Relaxed structures: Sr2ZrMnO6

In Sr2ZrMnO6, every Mn atom was replaced by Nb, Sn or Pb. Each began in the structure of Sr2ZrMnO6, and the atoms and the lattice relaxed within its symmetry.

Sr2ZrNbO6 (P4/mmm), held on the lattice of Sr2ZrMnO6, relaxed in PBE (VASP):
{"group": "P4/mmm", "cell": {"a": 4.058, "c": 7.93}, "sites": [["Nb", "1d", 0.5, 0.5, 0.5], ["O", "2e", 0, 0.5, 0.5], ["O", "2f", 0, 0.5, 0], ["O", "2h", 0.5, 0.5, 0.2549], ["Sr", "2g", 0, 0, 0.2518], ["Zr", "1c", 0.5, 0.5, 0]]}
